Computed properties of V3Ta2Al (P4/mmm)

This crystal was built from V3W2Al (P4/mmm) by replacing W by Ta.

r2SCAN: meta-GGA DFT (our DFT code), gave the structure
HSE06: hybrid DFT (our DFT code), relaxed for itself
PBEsol: plane-wave DFT (our DFT code), relaxed for itself
HISS+SOC: hybrid DFT (our DFT code), relaxed for itself

Computing times, on virtual CPUs of a shared AMD EPYC server
Method | k-points | One run
r2SCAN (our DFT code) | 12×12×4 | 38 s on 1 CPU
r2SCAN (VASP) | 12×12×4 | not given
PBEsol (our DFT code) | 12×12×4 | 37 s on 1 CPU
TM (VASP) | 12×12×4 | not given
MS2 (GPAW) | 12×12×4 | not given
HSE06 (our DFT code) | 10×10×3 | 35 s on 4 CPUs
HISS+SOC (our DFT code) | 10×10×3 | 1.8 min on 12 CPUs
PBEsol+DMFT (w2dynamics) | 14×14×6 | not given
One run is the wall time to compute the 6-atom cell from scratch, at fixed geometry with those k-points, plus any analysis of its bands, orbitals and charges, which differs between methods. DMFT's k-points and times are for primitive cells, which can have fewer atoms, and one run covers its bands and all the iterations of its loop.

HSE06 tends to make a metal's bands too wide and its moments too large, so a GGA is often nearer to measurement. HISS+SOC tends to make a metal's bands too wide and its moments too large, so a GGA is often nearer to measurement. HISS is a doubly range-separated hybrid on PBE, with exact exchange only at middle range. The density of states is a broadened average over interpolated bands, and can be 20% or more from the value at the Fermi level itself. A review of the runs doubts the density of states and volume per atom from HISS+SOC (our DFT code), as the run may have ended in a false, metastable or unconverged electronic or spin state.

data_V3Ta2Al
_symmetry_space_group_name_H-M 'P4/mmm'
_symmetry_Int_Tables_number 123
_cell_length_a 3.199
_cell_length_b 3.199
_cell_length_c 8.936
_cell_angle_alpha 90
_cell_angle_beta 90
_cell_angle_gamma 90
loop_
_atom_site_label
_atom_site_fract_x
_atom_site_fract_y
_atom_site_fract_z
Al1 0.5 0.5 0.5
V1 0 0 0
V2 0 0 0.3379
Ta1 0.5 0.5 0.1749

Property | r2SCAN | HSE06 | PBEsol | HISS+SOC
Formation energy (eV/atom) | −0.086 | −0.092 | −0.068 | n/a
Volume per atom (Å³) | 15.24 | 15.14 | 14.94 | 15.27
Bulk modulus (GPa) | 176 | 180 | 178 | n/a
Density of states at E_F (states/eV per atom) | 0.97 | 0.74 | 0.96 | 0.60
Shear modulus (GPa) | 59 | n/a | 65 | n/a
Debye temperature from elasticity (K) | 331 | n/a | 344 | n/a
Highest phonon at Γ (cm⁻¹) | n/a | 331 | 337 | n/a

It has no band gap in r2SCAN, and the states at the Fermi level are mainly V d and Ta d. It has none in HSE06 or HISS+SOC either. RPA@r2SCAN in the program VASP has no result, as it didn't converge within the allowed steps. Dynamical mean-field theory (PBEsol+DMFT in w2dynamics; U = 4.9 eV and J = 0.64 eV on V d) describes the paramagnet at 600 K. Such results depend on U and J. The paramagnet is a Fermi liquid. It has a mass enhancement of 1.3 and no large unscreened d moment.

At 0 K, PBEsol finds no imaginary vibration at the zone centre.